Crystal record: Hf2WC3 (I4/mmm)

Hf2WC3 was built from Ta2MoC3 (I4/mmm; itself made from TaC by substitution) by replacing Mo by W, then replacing Ta by Hf.

GPAW relaxed the cell in PBE, with GPAW's PBE PAW data sets, plane waves to 550 eV, Gaussian smearing of 0.1 eV. A copy was also relaxed with the machine-learned potential MACE-MPA-0.

Computing times, on virtual CPUs of a shared server
Method | k-points | One run
PBE (GPAW) | 11×11×11 | 3 min on 4 CPUs
MACE-MPA-0 | n/a | under 1 s on 1 CPU
One run is the wall time to compute the 6-atom cell from scratch, at fixed geometry with those k-points, plus any analysis of its bands, orbitals and charges, which differs between methods.

A machine-learned potential finds that this structure, once disturbed, distorts and gains at least 11 meV per atom. The density of states is a broadened average over interpolated bands, and can be 20% or more from the value at the Fermi level itself. The formation energy's elemental references include diamond-cubic C.

The crystal is tetragonal, I4/mmm (No. 139), with a = 3.224 Å, c = 13.607 Å. Its sites are C 2a (0, 0, 0), 4e (0, 0, 0.3381); W 2b (0, 0, 1/2); Hf 4e (0, 0, 0.1656).

Property | PBE | MACE-MPA-0
Formation energy (eV/atom) | −0.592 | −0.635
Volume per atom (Å³) | 11.79 | 11.71
Bulk modulus (GPa) | n/a | 330
Density of states at E_F (states/eV per atom) | 0.35 | n/a

It has no band gap in PBE, and the states at the Fermi level are mainly W d and Hf d.

At 0 K, MACE-MPA-0 finds it unstable, with imaginary vibration in a supercell of 24 atoms (down to 48i cm⁻¹).